Relaxed structures: Ge3Si

In Ge3Si, one Ge atom in 24 (site 4 of 6) was replaced by Ga, As or Sb. All runs used one cell of 32 atoms, in which the atoms and the lattice relaxed.

Ge3Si (P21/m), relaxed in r2SCAN:
{"group": "P2_1/m", "cell": {"a": 6.855, "b": 3.958, "c": 12.985, "beta": 90.01}, "sites": [["Ge", "2e", 0.0798, 0.75, 0.3434], ["Ge", "2e", 0.2453, 0.25, 0.0956], ["Ge", "2e", 0.2454, 0.25, 0.9067], ["Ge", "2e", 0.2488, 0.25, 0.4091], ["Ge", "2e", 0.4133, 0.75, 0.6532], ["Ge", "2e", 0.4162, 0.75, 0.8434], ["Si", "2e", 0.0828, 0.75, 0.157], ["Si", "2e", 0.2489, 0.25, 0.5933]]}

Ge3Si (P21/m), relaxed in PBEsol:
{"group": "P2_1/m", "cell": {"a": 6.852, "b": 3.958, "c": 12.966, "beta": 90.03}, "sites": [["Ge", "2e", 0.0798, 0.75, 0.3434], ["Ge", "2e", 0.245, 0.25, 0.0957], ["Ge", "2e", 0.2453, 0.25, 0.9067], ["Ge", "2e", 0.2486, 0.25, 0.4092], ["Ge", "2e", 0.4133, 0.75, 0.653], ["Ge", "2e", 0.4162, 0.75, 0.8434], ["Si", "2e", 0.0829, 0.75, 0.157], ["Si", "2e", 0.2489, 0.25, 0.5935]]}

Ge3Si (P21/m), relaxed in r2SCAN+SOC:
{"group": "P2_1/m", "cell": {"a": 6.854, "b": 3.958, "c": 12.984, "beta": 90.01}, "sites": [["Ge", "2e", 0.0798, 0.75, 0.3434], ["Ge", "2e", 0.2453, 0.25, 0.0956], ["Ge", "2e", 0.2454, 0.25, 0.9068], ["Ge", "2e", 0.2488, 0.25, 0.4091], ["Ge", "2e", 0.4133, 0.75, 0.6532], ["Ge", "2e", 0.4162, 0.75, 0.8434], ["Si", "2e", 0.0828, 0.75, 0.157], ["Si", "2e", 0.249, 0.25, 0.5933]]}

Ga substituting for Ge (site 4 of 6) in Ge3Si (P21/m), 1 in 24, relaxed in r2SCAN:
32
Lattice="-6.846 3.9554 -0.0012 6.846 3.9554 0.0012 -0.0023 -3.9554 -13.0214" pbc="T T T"
Ge -1.683 -0.989 -11.762
Ge -5.16 0.999 -11.821
Ge 1.686 0.978 -11.82
Ge -1.692 2.967 -11.79
Si -0.564 -2.974 -10.966
Ge -4.008 -0.989 -10.971
Ge 2.848 -0.989 -10.952
Si -0.564 0.996 -10.966
Ge -0.539 1.011 -8.543
Ga -4.034 2.967 -8.52
Ge 2.811 2.967 -8.502
Ge -0.539 4.922 -8.543
Ge -1.702 -0.989 -7.708
Si -5.133 0.996 -7.721
Si 1.713 0.982 -7.72
Ge -1.74 2.967 -7.693
Ge 1.699 1.004 -5.339
Si -1.69 2.967 -5.312
Si 5.141 2.967 -5.311
Ge 1.699 4.929 -5.339
Ge 0.551 -0.989 -4.486
Ge -2.828 0.993 -4.516
Ge 4.018 0.985 -4.514
Ge 0.544 2.967 -4.437
Si 0.567 6.922 -2.073
Si 0.567 2.967 -2.031
Ge -2.848 4.945 -2.045
Ge 3.998 4.943 -2.044
Ge 1.677 0.979 -1.243
Ge -1.683 2.967 -1.196
Ge 5.175 2.967 -1.214
Ge 1.677 4.954 -1.243

Ga substituting for Ge (site 4 of 6) in Ge3Si (P21/m), 1 in 24, relaxed in PBEsol:
32
Lattice="-6.8415 3.953 -0.0012 6.8415 3.953 0.0012 -0.0023 -3.953 -13.0046" pbc="T T T"
Ge -5.157 0.999 -11.806
Ge 1.685 0.977 -11.805
Ge -1.689 2.965 -11.773
Ge -1.681 -0.988 -11.743
Ge -4.006 -0.988 -10.955
Si -0.563 -2.972 -10.95
Ge 2.847 -0.988 -10.935
Si -0.563 0.996 -10.95
Ge -0.538 1.013 -8.53
Ga -4.033 2.965 -8.506
Ge 2.807 2.965 -8.488
Ge -0.538 4.917 -8.53
Ge -1.701 -0.988 -7.7
Si -5.128 0.997 -7.714
Si 1.713 0.979 -7.713
Ge -1.743 2.965 -7.685
Ge 1.697 1.005 -5.334
Si -1.688 2.965 -5.306
Si 5.137 2.965 -5.305
Ge 1.697 4.925 -5.334
Ge 0.551 -0.988 -4.484
Ge -2.826 0.993 -4.512
Ge 4.015 0.984 -4.511
Ge 0.543 2.965 -4.429
Si 0.566 6.918 -2.073
Si 0.566 2.965 -2.026
Ge -2.845 4.942 -2.044
Ge 3.996 4.94 -2.043
Ge 1.675 0.978 -1.243
Ge -1.682 2.965 -1.191
Ge 5.173 2.965 -1.212
Ge 1.675 4.952 -1.243

Ga substituting for Ge (site 4 of 6) in Ge3Si (P21/m), 1 in 24, relaxed in r2SCAN+SOC:
32
Lattice="-6.8459 3.9552 -0.0012 6.8459 3.9552 0.0012 -0.0022 -3.9552 -13.0192" pbc="T T T"
Ge -1.683 -0.989 -11.76
Ge -5.16 0.999 -11.819
Ge 1.686 0.978 -11.818
Ge -1.692 2.966 -11.788
Si -0.564 -2.974 -10.964
Ge -4.008 -0.989 -10.969
Ge 2.848 -0.989 -10.951
Si -0.564 0.996 -10.964
Ge -0.539 1.011 -8.541
Ga -4.033 2.966 -8.518
Ge 2.81 2.966 -8.5
Ge -0.539 4.922 -8.541
Ge -1.703 -0.989 -7.707
Si -5.133 0.996 -7.72
Si 1.713 0.981 -7.719
Ge -1.739 2.966 -7.693
Ge 1.699 1.004 -5.338
Si -1.691 2.966 -5.311
Si 5.14 2.966 -5.31
Ge 1.699 4.929 -5.338
Ge 0.551 -0.989 -4.485
Ge -2.828 0.993 -4.515
Ge 4.018 0.985 -4.514
Ge 0.544 2.966 -4.437
Si 0.567 6.922 -2.072
Si 0.567 2.966 -2.031
Ge -2.848 4.945 -2.045
Ge 3.998 4.943 -2.044
Ge 1.677 0.98 -1.243
Ge -1.683 2.966 -1.196
Ge 5.175 2.966 -1.214
Ge 1.677 4.953 -1.243

As substituting for Ge (site 4 of 6) in Ge3Si (P21/m), 1 in 24, relaxed in r2SCAN:
32
Lattice="-6.8865 3.967 0.0016 6.8865 3.967 -0.0016 0.003 -3.967 -12.9553" pbc="T T T"
Ge -1.683 -0.992 -11.726
Ge -5.204 0.98 -11.734
Ge 1.682 1.004 -11.736
Ge -1.674 2.975 -11.698
Ge 2.861 -0.992 -10.963
Si -0.565 -2.967 -10.928
Ge -4.01 -0.992 -10.933
Si -0.565 0.983 -10.928
Ge -0.545 0.966 -8.523
Ge 2.857 2.975 -8.47
Ge -0.545 4.984 -8.523
As -4.046 2.975 -8.444
Si -5.193 0.96 -7.679
Si 1.693 1.024 -7.681
Ge -1.716 -0.992 -7.644
Ge -1.643 2.975 -7.65
Ge 1.718 0.981 -5.293
Si -1.719 2.975 -5.258
Si 5.172 2.975 -5.26
Ge 1.718 4.969 -5.293
Ge -2.843 0.989 -4.496
Ge 4.043 0.994 -4.498
Ge 0.551 2.975 -4.47
Ge 0.542 -0.992 -4.44
Si 0.567 2.975 -2.039
Ge -2.868 4.958 -2.025
Ge 4.018 4.96 -2.026
Si 0.564 6.942 -2.017
Ge 1.688 0.998 -1.241
Ge -1.687 2.975 -1.222
Ge 5.189 2.975 -1.208
Ge 1.688 4.953 -1.241

As substituting for Ge (site 4 of 6) in Ge3Si (P21/m), 1 in 24, relaxed in PBEsol:
32
Lattice="-6.8868 3.9678 0.0019 6.8868 3.9678 -0.0019 0.0036 -3.9678 -12.9273" pbc="T T T"
Ge -1.681 -0.992 -11.703
Ge -5.205 0.98 -11.707
Ge 1.682 1.004 -11.709
Ge -1.674 2.976 -11.671
Si -0.565 -2.967 -10.907
Ge -4.008 -0.992 -10.913
Ge 2.862 -0.992 -10.938
Si -0.565 0.983 -10.907
Ge -0.546 0.965 -8.505
Ge 2.859 2.976 -8.452
Ge -0.546 4.987 -8.505
As -4.042 2.976 -8.422
Si -5.193 0.961 -7.664
Si 1.694 1.023 -7.666
Ge -1.716 -0.992 -7.623
Ge -1.641 2.976 -7.631
Ge 1.718 0.98 -5.28
Ge 1.718 4.972 -5.28
Si -1.721 2.976 -5.242
Si 5.173 2.976 -5.242
Ge -2.844 0.989 -4.488
Ge 4.043 0.995 -4.49
Ge 0.552 2.976 -4.466
Ge 0.542 -0.992 -4.427
Si 0.568 2.976 -2.037
Ge -2.869 4.959 -2.019
Ge 4.018 4.96 -2.021
Si 0.565 6.944 -2.007
Ge 1.688 0.999 -1.241
Ge -1.685 2.976 -1.225
Ge 5.19 2.976 -1.208
Ge 1.688 4.952 -1.241

As substituting for Ge (site 4 of 6) in Ge3Si (P21/m), 1 in 24, relaxed in r2SCAN+SOC:
32
Lattice="-6.8859 3.9667 0.0016 6.8859 3.9667 -0.0016 0.0031 -3.9667 -12.9546" pbc="T T T"
Ge -1.683 -0.992 -11.725
Ge -5.204 0.98 -11.734
Ge 1.682 1.004 -11.735
Ge -1.674 2.975 -11.697
Ge 2.861 -0.992 -10.962
Si -0.565 -2.966 -10.927
Ge -4.01 -0.992 -10.932
Si -0.565 0.983 -10.927
Ge -0.545 0.966 -8.523
Ge 2.857 2.975 -8.469
Ge -0.545 4.984 -8.523
As -4.046 2.975 -8.444
Si -5.193 0.96 -7.679
Si 1.693 1.023 -7.68
Ge -1.716 -0.992 -7.644
Ge -1.643 2.975 -7.649
Ge 1.718 0.981 -5.292
Si -1.719 2.975 -5.258
Si 5.171 2.975 -5.26
Ge 1.718 4.969 -5.292
Ge -2.843 0.989 -4.496
Ge 4.043 0.994 -4.497
Ge 0.551 2.975 -4.47
Ge 0.542 -0.992 -4.44
Si 0.566 2.975 -2.038
Ge -2.868 4.957 -2.024
Ge 4.018 4.959 -2.026
Si 0.564 6.942 -2.017
Ge 1.688 0.998 -1.241
Ge -1.687 2.975 -1.222
Ge 5.189 2.975 -1.207
Ge 1.688 4.952 -1.241

Sb substituting for Ge (site 4 of 6) in Ge3Si (P21/m), 1 in 24, relaxed in r2SCAN:
32
Lattice="-6.9437 3.98 0.0083 6.9437 3.98 -0.0083 0.0155 -3.98 -12.9966" pbc="T T T"
Ge -5.242 0.962 -11.8
Ge 1.701 1.028 -11.809
Ge -1.652 2.985 -11.772
Ge -1.683 -0.995 -11.746
Ge 2.908 -0.995 -11.149
Si -0.546 -2.983 -10.967
Ge -4.031 -0.995 -10.965
Si -0.546 0.993 -10.967
Ge -0.537 0.971 -8.55
Sb -4.055 2.985 -8.483
Ge 2.886 2.985 -8.501
Ge -0.537 4.998 -8.55
Ge -1.728 -0.995 -7.667
Si 1.666 1.111 -7.653
Si -5.277 0.879 -7.644
Ge -1.561 2.985 -7.627
Ge 1.729 1.004 -5.266
Si 5.216 2.985 -5.281
Ge 1.729 4.966 -5.266
Si -1.713 2.985 -5.24
Ge 0.538 -0.995 -4.475
Ge -2.859 0.992 -4.507
Ge 4.084 0.998 -4.515
Ge 0.544 2.985 -4.423
Si 0.558 6.965 -2.059
Si 0.559 2.985 -2.01
Ge -2.891 4.973 -2.024
Ge 4.052 4.977 -2.033
Ge 1.697 0.985 -1.271
Ge 1.697 4.985 -1.271
Ge -1.705 2.985 -1.21
Ge 5.248 2.985 -1.245

Sb substituting for Ge (site 4 of 6) in Ge3Si (P21/m), 1 in 24, relaxed in PBEsol:
32
Lattice="-6.9446 3.984 0.0054 6.9446 3.984 -0.0054 0.01 -3.984 -12.9524" pbc="T T T"
Ge -5.249 0.961 -11.76
Ge 1.695 1.031 -11.765
Ge -1.688 -0.996 -11.705
Ge -1.658 2.988 -11.729
Ge 2.901 -0.996 -11.117
Si -0.554 -2.986 -10.934
Ge -4.036 -0.996 -10.935
Si -0.554 0.994 -10.934
Ge -0.542 0.969 -8.522
Sb -4.055 2.988 -8.453
Ge 2.886 2.988 -8.471
Ge -0.542 5.007 -8.522
Ge -1.733 -0.996 -7.64
Si -5.281 0.879 -7.624
Si 1.664 1.113 -7.629
Ge -1.558 2.988 -7.6
Si 5.214 2.988 -5.255
Ge 1.726 1.004 -5.244
Si -1.718 2.988 -5.215
Ge 1.726 4.972 -5.244
Ge 0.535 -0.996 -4.461
Ge -2.862 0.992 -4.494
Ge 4.082 1 -4.5
Ge 0.542 2.988 -4.411
Si 0.561 2.988 -2
Ge -2.892 4.977 -2.015
Ge 4.053 4.983 -2.02
Si 0.559 6.972 -2.048
Ge 1.696 0.986 -1.27
Ge 1.696 4.99 -1.27
Ge -1.704 2.988 -1.211
Ge 5.248 2.988 -1.241

Sb substituting for Ge (site 4 of 6) in Ge3Si (P21/m), 1 in 24, relaxed in r2SCAN+SOC:
32
Lattice="-6.9426 3.9798 0.0081 6.9426 3.9798 -0.0081 0.015 -3.9798 -12.9965" pbc="T T T"
Ge -5.242 0.962 -11.8
Ge 1.7 1.028 -11.808
Ge -1.653 2.985 -11.772
Ge -1.684 -0.995 -11.746
Ge 2.906 -0.995 -11.148
Si -0.547 -2.983 -10.967
Ge -4.031 -0.995 -10.965
Si -0.547 0.993 -10.967
Ge -0.538 0.972 -8.55
Sb -4.055 2.985 -8.483
Ge 2.886 2.985 -8.501
Ge -0.538 4.998 -8.55
Ge -1.728 -0.995 -7.667
Si 1.665 1.111 -7.653
Si -5.277 0.879 -7.644
Ge -1.561 2.985 -7.626
Ge 1.728 1.004 -5.266
Si 5.216 2.985 -5.281
Ge 1.728 4.965 -5.266
Si -1.713 2.985 -5.239
Ge 0.538 -0.995 -4.475
Ge -2.859 0.991 -4.506
Ge 4.084 0.998 -4.514
Ge 0.544 2.985 -4.423
Si 0.559 6.965 -2.059
Si 0.559 2.985 -2.01
Ge -2.891 4.972 -2.025
Ge 4.052 4.977 -2.033
Ge 1.696 0.985 -1.271
Ge 1.696 4.985 -1.271
Ge -1.704 2.985 -1.211
Ge 5.247 2.985 -1.245
